Computed properties of Mg2InSc3Cu6 (Immm)

This crystal was modelled from MgScCu2 (Fm-3m) by replacing 33.3% of the Mg by In in an ordered pattern.

Our DFT code relaxed the cell in r2SCAN, with our DFT code's soft PAW datasets, plane waves to 500 eV, Gaussian smearing of 0.1 eV. A copy was also relaxed with the hybrid HSE06 (our DFT code), PBEsol (our DFT code) and the machine-learned potential PET-OMat-S.

Computing times, on virtual CPUs of a shared AMD EPYC server
Method | k-points | One run
r2SCAN (our DFT code) | 7×7×7 | 97 s on 1 CPU
PBEsol (our DFT code) | 7×7×7 | 70 s on 1 CPU
MS-PBEl (VASP) | 7×7×7 | not given
r2SCAN (our DFT code, second run) | 7×7×7 | 66 s on 1 CPU
HSE06 (our DFT code) | 7×7×7 | 46 s on 16 CPUs
HSE12s (our DFT code) | 7×7×7 | 54 s on 16 CPUs
PET-OMat-S | n/a | under 1 s on 1 CPU
One run is the wall time to compute the 12-atom cell from scratch, at fixed geometry with those k-points, plus any analysis of its bands, orbitals and charges, which differs between methods.

HSE06 tends to make a metal's bands too wide and its moments too large, so a GGA is often nearer to measurement. The density of states is a broadened average over interpolated bands, and can be 20% or more from the value at the Fermi level itself.

data_Mg2InSc3Cu6
_symmetry_space_group_name_H-M 'Immm'
_symmetry_Int_Tables_number 71
_cell_length_a 4.487
_cell_length_b 6.351
_cell_length_c 13.49
_cell_angle_alpha 90
_cell_angle_beta 90
_cell_angle_gamma 90
loop_
_atom_site_label
_atom_site_fract_x
_atom_site_fract_y
_atom_site_fract_z
In1 0 0.5 0
Mg1 0.5 0 0.1689
Sc1 0 0 0
Sc2 0 0 0.3363
Cu1 0.5 0.2354 0
Cu2 0 0.2417 0.1697

Property | r2SCAN | HSE06 | PBEsol | PET-OMat-S
Formation energy (eV/atom) | −0.258 | −0.266 | −0.247 | −0.255
Volume per atom (Å³) | 16.02 | 16.47 | 15.70 | 16.35
Bulk modulus (GPa) | n/a | n/a | 96 | 83
Density of states within 0.4 eV of E_F (states/eV per atom) | 0.53 | 0.47 | 0.56 | n/a
Shear modulus (GPa) | n/a | n/a | 44 | 37
Debye temperature from elasticity (K) | n/a | n/a | 361 | 334

It has no band gap in r2SCAN. It has none in HSE06 or HSE12s either.

At 0 K, r2SCAN finds no imaginary vibration at the zone centre.